Magnetic moments of Na3CrB2O6 (P21/c)

The starting structure is that of Li3ScB2O6 (P21/c), with Sc replaced by Cr, and Li replaced by Na.

Method
VASP relaxed the atoms and the lattice in PBE+U, with PBE PAW potentials (B, O, Na_pv, Cr_pv), a 520 eV cutoff, Gaussian smearing of 0.05 eV, U = 3.7 eV on Cr d and 5×4×3 k-points along the computed cell's own vectors. r2SCAN was run once at that geometry, with no U, from the same starting spins. Its potential for Cr has the 3p shell in the core. The spins are collinear and spin–orbit coupling is left out, so no moment has an orbital part. An atom's moment is the part within a sphere round it, so the atoms' moments needn't add up to the cell's. In a test, such moments on V to Ni lay typically 0.2 to 0.4 μB from measured ordered moments. In a test, a search of spin orders like the one below ended with antiparallel spins for three in four known antiferromagnets, and with parallel ones for seven in eight ferromagnets.

Computing times, on virtual CPUs of a shared server
Method | k-points | Work | Runs | Total CPU time
PBE+U (VASP) | 5×4×3 | 1 cell of 24 atoms, relaxed | 3 | 65 min
r2SCAN (VASP) | 5×4×3 | 1 cell of 24 atoms, fixed geometry | 1 | 46 min
A total includes any relaxation, mostly from another method's geometry, and further runs for band edges, spin states, other properties or references, whose cells and meshes can differ.

The atoms moved far, or the cell changed much in shape, as it relaxed. So its bonds may not be those of the starting structure. The PBE+U formation energy is against the pure elements, each relaxed by the same method but with no U on Cr. It includes the fitted corrections of Wang et al. (2021) that the Materials Project uses: −0.687 eV for each O and −1.999 eV for each Cr. In a test on known compounds, such values lay typically 0.05 eV per atom from measured enthalpies, and over 0.18 in one case of ten. It doesn't show whether the crystal is stable against other compounds.

Results
Property | Method and value
Net spin moment of the 24-atom cell | PBE+U gives 6.00 μB, r2SCAN gives 6.00 μB
Formation energy | PBE+U gives −2.451 eV/atom
Volume | PBE+U gives 11.17 Å³ per atom

In PBE+U the state given has parallel spins, and a gap at the computed k-points. Its spins started with sizes of 4 μB on Cr. The crystal was first relaxed from a start with parallel spins, and one other pattern of signs was then tried at that geometry. The first state is the one given. The other had antiparallel spins that cancel, and lay 3 meV per atom of Cr above it. So small a difference leaves the true order open. The relaxation kept the symmetry of the atoms and their starting spins. Any distortions of under 0.02 Å were then averaged out.

Structure
The crystal is monoclinic, P21/c (No. 14), with a = 5.134 Å, b = 5.966 Å, c = 10.115 Å, β = 120.1°. These and the sites are of the conventional cell, and the computed one has 24 atoms.

Element | Site | Position | Spin moment in PBE+U (μB) | Spin moment in r2SCAN (μB)
B | 4e | 0.3368, 0.2619, 0.3347 | 0.00 | 0.00
O | 4e | 0.2414, 0.1985, 0.1852 | 0.00 | 0.01
O | 4e | 0.3571, 0.7900, 0.0639 | 0.00 | 0.01
O | 4e | 0.1279, 0.2917, 0.3820 | −0.01 | 0.00
Na | 4e | 0.6676, 0.2392, 0.1687 | 0.00 | 0.00
Na | 2c | 0, 0, 1/2 | 0.00 | 0.00
Cr | 2a | 0, 0, 0 | 2.91 | 2.85